Relaxed structures: Ti3Mo4RuN8

One point defect at a time was put into Ti3Mo4RuN8: Ti vacancy (site 2 of 3); Mo vacancy (site 2 of 4); Mo vacancy (site 3 of 4). The perfect cell has 32 atoms. Its lattice was held, and the atoms relaxed.

Ti3Mo4RuN8 (Cm), relaxed in r2SCAN:
{"group": "Cm", "cell": {"a": 22.68, "b": 2.873, "c": 4.928, "beta": 102.44}, "sites": [["Mo", "2a", 0, 0.5, 0.5016], ["Mo", "2a", 0.1258, 0.5, 0.6294], ["Mo", "2a", 0.3736, 0, 0.369], ["Mo", "2a", 0.375, 0.5, 0.8754], ["N", "2a", 0.0635, 0.5, 0.9022], ["N", "2a", 0.0648, 0, 0.3963], ["N", "2a", 0.186, 0, 0.5141], ["N", "2a", 0.1891, 0.5, 0.0287], ["N", "2a", 0.3124, 0.5, 0.4694], ["N", "2a", 0.3139, 0, 0.9811], ["N", "2a", 0.4353, 0.5, 0.603], ["N", "2a", 0.4363, 0, 0.097], ["Ru", "2a", 0.2499, 0.5, 0.745], ["Ti", "2a", 0.0022, 0, 0.0029], ["Ti", "2a", 0.1256, 0, 0.1239], ["Ti", "2a", 0.2475, 0, 0.261]]}

Ti3Mo4RuN8 (Cm), relaxed in PBEsol:
{"group": "Cm", "cell": {"a": 22.595, "b": 2.849, "c": 4.894, "beta": 102.43}, "sites": [["Mo", "2a", 0.1249, 0, 0.1245], ["Mo", "2a", 0.1265, 0.5, 0.6301], ["Mo", "2a", 0.3744, 0, 0.3702], ["Mo", "2a", 0.5, 0, 0.498], ["N", "2a", 0.0638, 0.5, 0.9015], ["N", "2a", 0.0644, 0, 0.3969], ["N", "2a", 0.1861, 0.5, 0.0188], ["N", "2a", 0.1874, 0, 0.5287], ["N", "2a", 0.3117, 0, 0.9736], ["N", "2a", 0.3145, 0.5, 0.4861], ["N", "2a", 0.4353, 0.5, 0.6031], ["N", "2a", 0.4364, 0, 0.0992], ["Ru", "2a", 0.2502, 0, 0.253], ["Ti", "2a", 0.2523, 0.5, 0.7424], ["Ti", "2a", 0.3744, 0.5, 0.8764], ["Ti", "2a", 0.498, 0.5, 0.9976]]}

Ti3Mo4RuN8 (Cm), relaxed in r2SCAN+D3(BJ):
{"group": "Cm", "cell": {"a": 22.613, "b": 2.862, "c": 4.908, "beta": 102.43}, "sites": [["Mo", "2a", 0, 0.5, 0.4984], ["Mo", "2a", 0.1251, 0, 0.1246], ["Mo", "2a", 0.1265, 0.5, 0.6308], ["Mo", "2a", 0.3743, 0, 0.3706], ["N", "2a", 0.0637, 0.5, 0.903], ["N", "2a", 0.0647, 0, 0.3968], ["N", "2a", 0.1863, 0.5, 0.0189], ["N", "2a", 0.1878, 0, 0.5305], ["N", "2a", 0.3111, 0, 0.9715], ["N", "2a", 0.3141, 0.5, 0.4859], ["N", "2a", 0.4352, 0.5, 0.6038], ["N", "2a", 0.4365, 0, 0.0976], ["Ru", "2a", 0.2502, 0, 0.2546], ["Ti", "2a", 0.2526, 0.5, 0.7399], ["Ti", "2a", 0.3745, 0.5, 0.8761], ["Ti", "2a", 0.4979, 0.5, 0.9972]]}

A neutral Ti vacancy (site 2 of 3) in Ti3Mo4RuN8 (Cm), 32-atom cell, relaxed in r2SCAN:
31
Lattice="-1.0472 2.873 4.8156 1.0472 2.873 -4.8156 -10.3014 -1.4365 -4.7408" pbc="T T T"
N -8.557 1.437 -6.042
N -5.927 1.437 -5.502
Ti -10.211 1.439 -4.732
Ti -7.418 1.437 -4.131
N -3.32 2.904 -4.087
Ti -7.586 4.311 -4.139
N -9.103 0.005 -3.672
N -9.104 2.869 -3.671
N -0.707 2.87 -3.496
Ti -4.997 4.307 -3.517
N -6.425 -0.048 -3.048
Mo -2.305 1.436 -3.001
N -6.427 2.921 -3.049
Mo -2.225 4.31 -2.998
Mo -10.825 0.076 -2.325
Mo -8.079 -0.016 -1.775
Mo -8.081 2.89 -1.775
N -3.877 4.31 -1.684
N -3.848 1.436 -1.649
Ru -5.424 -0.004 -1.181
N -9.583 1.438 -1.215
Ru -5.423 2.874 -1.184
N -1.24 1.436 -1.08
N -1.236 4.311 -1.074
Mo -2.725 0.015 -0.573
N -6.94 1.438 -0.615
Mo -2.724 2.858 -0.582
Ti -11.296 1.432 0.045
N -4.367 2.841 0.725
N -1.776 2.878 1.291
Mo -0.533 4.234 2.404

A neutral Ti vacancy (site 2 of 3) in Ti3Mo4RuN8 (Cm), 32-atom cell, relaxed in PBEsol:
31
Lattice="-1.0386 2.8489 4.7822 1.0386 2.8489 -4.7822 -10.2652 -1.4245 -4.7184" pbc="T T T"
N -8.509 1.426 -5.998
N -5.899 1.424 -5.459
Ti -10.189 1.427 -4.707
Ti -7.412 1.424 -4.103
N -3.321 2.875 -4.071
Ti -7.555 4.274 -4.112
N -9.057 0.004 -3.643
N -9.059 2.846 -3.642
N -0.715 2.845 -3.485
Ti -4.959 4.271 -3.529
N -6.403 -0.045 -3.022
Mo -2.299 1.425 -2.987
N -6.405 2.894 -3.022
Mo -10.782 0.023 -2.329
Mo -8.046 -0.013 -1.765
Mo -8.05 2.862 -1.765
N -3.853 1.425 -1.654
N -3.866 4.273 -1.677
Ru -5.397 -0.004 -1.178
N -9.565 1.424 -1.223
Ru -5.396 2.853 -1.179
N -1.233 1.425 -1.08
N -1.228 4.273 -1.076
Mo -2.714 0.013 -0.58
N -6.934 1.425 -0.626
Mo -2.711 2.836 -0.581
Ti -11.258 1.421 0.065
N -4.357 2.822 0.711
N -1.754 2.853 1.29
Mo -3.259 1.424 1.799
Mo -0.527 4.251 2.378

A neutral Ti vacancy (site 2 of 3) in Ti3Mo4RuN8 (Cm), 32-atom cell, relaxed in r2SCAN+D3(BJ):
31
Lattice="-1.0432 2.8617 4.7963 1.0432 2.8617 -4.7963 -10.2725 -1.4308 -4.724" pbc="T T T"
N -8.532 1.431 -6.019
N -5.905 1.431 -5.476
Ti -10.186 1.433 -4.716
Ti -7.4 1.431 -4.115
N -3.318 2.89 -4.07
Ti -7.563 4.294 -4.124
N -9.075 0.006 -3.659
N -9.076 2.858 -3.659
N -0.705 2.859 -3.482
Ti -4.978 4.291 -3.512
N -6.403 -0.045 -3.039
Mo -2.301 1.43 -2.99
N -6.405 2.907 -3.04
Mo -2.22 4.293 -2.985
Mo -10.794 0.071 -2.318
Mo -8.054 -0.015 -1.769
Mo -8.056 2.878 -1.769
N -3.868 4.293 -1.677
N -3.844 1.43 -1.647
Ru -5.409 -0.004 -1.176
N -9.556 1.432 -1.212
Ru -5.407 2.863 -1.179
N -1.235 1.431 -1.075
N -1.231 4.293 -1.069
Mo -2.718 0.014 -0.571
N -6.921 1.432 -0.616
Mo -2.718 2.847 -0.58
Ti -11.264 1.427 0.046
N -4.362 2.831 0.722
N -1.769 2.866 1.286
Mo -0.531 4.222 2.393

A neutral Mo vacancy (site 2 of 4) in Ti3Mo4RuN8 (Cm), 32-atom cell, relaxed in r2SCAN:
31
Lattice="-1.0472 2.873 4.8156 1.0472 2.873 -4.8156 -10.3014 -1.4365 -4.7408" pbc="T T T"
Mo -9.601 2.886 -7.063
N -8.612 1.379 -6.006
Ru -4.588 2.875 -5.973
N -5.884 1.378 -5.47
Ti -10.242 1.44 -4.731
Ti -7.605 1.372 -4.109
N -3.357 2.874 -4.074
N -9.167 0.001 -3.739
Ti -4.947 1.434 -3.653
N -9.071 2.873 -3.631
N -0.714 2.87 -3.53
N -6.315 0.001 -3.148
N -6.406 2.874 -3.129
Mo -2.205 1.437 -2.999
Mo -2.178 4.306 -2.99
Mo -10.804 2.861 -2.304
N -3.818 1.44 -1.687
Mo -8.117 2.876 -1.699
N -3.805 4.304 -1.688
N -9.65 1.494 -1.182
N -1.211 1.433 -1.087
Ru -5.499 2.874 -1.088
N -1.199 4.31 -1.101
N -6.929 1.5 -0.654
Mo -2.724 -0.004 -0.602
Mo -2.702 2.874 -0.604
Ti -11.297 1.434 0.079
Ti -8.651 1.505 0.711
N -4.39 2.869 0.768
Ti -5.983 1.442 1.161
N -1.752 2.869 1.285

A neutral Mo vacancy (site 2 of 4) in Ti3Mo4RuN8 (Cm), 32-atom cell, relaxed in PBEsol:
31
Lattice="-1.0386 2.8489 4.7822 1.0386 2.8489 -4.7822 -10.2652 -1.4245 -4.7184" pbc="T T T"
Mo -9.723 -0.002 -7.086
Mo -9.568 2.853 -7.045
N -8.579 1.367 -5.977
Ru -4.573 2.85 -5.955
N -5.865 1.368 -5.447
Ti -10.215 1.425 -4.699
Ti -10.223 4.274 -4.702
Ti -7.575 1.365 -4.093
N -3.339 2.851 -4.051
N -9.121 0 -3.717
Ti -4.925 1.42 -3.603
N -9.035 2.849 -3.608
N -0.708 2.849 -3.503
N -6.31 -0.001 -3.132
N -6.404 2.849 -3.115
Mo -2.197 1.425 -2.98
Mo -2.171 4.271 -2.97
N -3.809 1.429 -1.679
Mo -8.08 2.85 -1.707
N -3.797 4.268 -1.68
N -9.617 1.484 -1.193
N -1.207 1.422 -1.081
Ru -5.48 2.848 -1.095
N -1.196 4.275 -1.094
N -6.904 1.481 -0.664
Mo -2.714 -0.003 -0.598
Mo -2.693 2.851 -0.599
Ti -8.613 1.485 0.691
N -4.37 2.845 0.759
Ti -5.955 1.429 1.177
N -1.738 2.846 1.28

A neutral Mo vacancy (site 2 of 4) in Ti3Mo4RuN8 (Cm), 32-atom cell, relaxed in r2SCAN+D3(BJ):
31
Lattice="-1.0432 2.8617 4.7963 1.0432 2.8617 -4.7963 -10.2725 -1.4308 -4.724" pbc="T T T"
Mo -9.575 2.876 -7.039
N -8.583 1.376 -5.985
Ru -4.57 2.864 -5.953
N -5.87 1.376 -5.451
Ti -10.214 1.434 -4.716
Ti -7.584 1.368 -4.095
N -3.35 2.863 -4.059
N -9.138 0.001 -3.724
Ti -4.933 1.428 -3.634
N -9.045 2.862 -3.62
N -0.709 2.859 -3.514
N -6.302 0.001 -3.135
N -6.39 2.863 -3.115
Mo -2.2 1.431 -2.988
Mo -2.173 4.288 -2.979
Mo -10.772 2.849 -2.295
N -3.814 1.433 -1.682
Mo -8.093 2.864 -1.696
N -3.801 4.288 -1.683
N -9.615 1.486 -1.179
N -1.207 1.427 -1.082
Ru -5.481 2.863 -1.088
N -1.194 4.293 -1.097
N -6.911 1.489 -0.654
Mo -2.717 -0.004 -0.6
Mo -2.695 2.863 -0.601
Ti -11.264 1.429 0.074
Ti -8.626 1.498 0.707
N -4.38 2.858 0.763
Ti -5.966 1.435 1.16
N -1.743 2.856 1.28

A neutral Mo vacancy (site 3 of 4) in Ti3Mo4RuN8 (Cm), 32-atom cell, relaxed in r2SCAN:
31
Lattice="-1.0472 2.873 4.8156 1.0472 2.873 -4.8156 -10.3014 -1.4365 -4.7408" pbc="T T T"
N -8.571 1.439 -6.054
N -5.922 1.434 -5.452
Ti 0.824 2.871 -4.851
Ti -10.283 1.436 -4.71
Ti -7.583 1.434 -4.16
N -3.426 2.873 -4.019
N -9.113 -0.002 -3.661
N -9.121 2.876 -3.664
Ti -4.909 1.443 -3.622
N -0.592 2.87 -3.449
N -6.374 0 -3.075
N -6.39 2.875 -3.097
Mo -2.23 1.447 -2.978
Mo -2.233 4.298 -2.977
Mo -10.817 0.121 -2.36
Mo -8.079 0 -1.766
Mo -8.101 2.875 -1.76
N -3.886 1.452 -1.649
N -3.88 4.296 -1.646
N -9.582 1.435 -1.207
Ru -5.385 2.876 -1.205
Ru -5.257 -0.002 -1.15
N -1.102 1.5 -1.09
N -1.098 4.243 -1.09
N -6.977 1.442 -0.634
Mo -2.728 2.872 -0.6
Ti -8.671 1.441 0.657
N -4.422 2.873 0.797
Ti -5.968 1.43 1.192
N -1.814 2.871 1.267
Mo -0.523 4.186 2.381

A neutral Mo vacancy (site 3 of 4) in Ti3Mo4RuN8 (Cm), 32-atom cell, relaxed in PBEsol:
31
Lattice="-1.0386 2.8489 4.7822 1.0386 2.8489 -4.7822 -10.2652 -1.4245 -4.7184" pbc="T T T"
N -8.534 1.427 -6.019
N -5.907 1.421 -5.423
Ti -10.242 1.425 -4.715
Ti -7.556 1.421 -4.132
Ti -7.589 4.278 -4.132
N -3.408 2.849 -4
N -9.077 -0.003 -3.641
Ti -4.891 1.43 -3.591
N -9.082 2.852 -3.643
N -0.624 2.847 -3.445
N -6.365 -0.001 -3.053
N -6.377 2.851 -3.075
Mo -2.22 1.439 -2.961
Mo -2.222 4.259 -2.96
Mo -8.051 0.003 -1.764
Mo -8.072 2.848 -1.759
N -3.872 1.435 -1.639
N -3.867 4.265 -1.636
N -9.554 1.422 -1.211
Ru -5.368 2.852 -1.196
Ru -5.253 -0.003 -1.143
N -1.125 1.487 -1.097
N -1.122 4.209 -1.097
N -6.953 1.43 -0.639
Mo -2.709 2.848 -0.6
Ti -0.166 -0.001 -0.04
N -4.386 2.849 0.778
Ti -5.938 1.418 1.191
N -1.788 2.848 1.268
Mo -0.518 1.495 2.375
Mo -0.524 4.202 2.375

A neutral Mo vacancy (site 3 of 4) in Ti3Mo4RuN8 (Cm), 32-atom cell, relaxed in r2SCAN+D3(BJ):
31
Lattice="-1.0432 2.8617 4.7963 1.0432 2.8617 -4.7963 -10.2725 -1.4308 -4.724" pbc="T T T"
N -8.549 1.433 -6.032
N -5.904 1.428 -5.431
Ti 0.831 2.86 -4.834
Ti -10.254 1.431 -4.696
Ti -7.562 1.428 -4.145
N -3.415 2.862 -4.005
N -9.087 -0.003 -3.651
N -9.095 2.866 -3.653
Ti -4.896 1.437 -3.602
N -0.597 2.859 -3.44
N -6.357 0 -3.064
N -6.373 2.864 -3.087
Mo -2.223 1.441 -2.968
Mo -2.225 4.281 -2.967
Mo -8.056 0 -1.761
Mo -8.078 2.864 -1.755
N -3.873 1.442 -1.643
N -3.868 4.283 -1.64
N -9.557 1.429 -1.202
Ru -5.37 2.864 -1.201
Ru -5.246 -0.002 -1.146
N -1.105 1.493 -1.085
N -1.102 4.228 -1.085
N -6.955 1.436 -0.633
Mo -2.72 2.861 -0.598
Ti -8.643 1.435 0.653
N -4.409 2.862 0.789
Ti -5.949 1.424 1.192
N -1.805 2.86 1.262
Mo -0.515 1.546 2.373
Mo -0.522 4.176 2.373
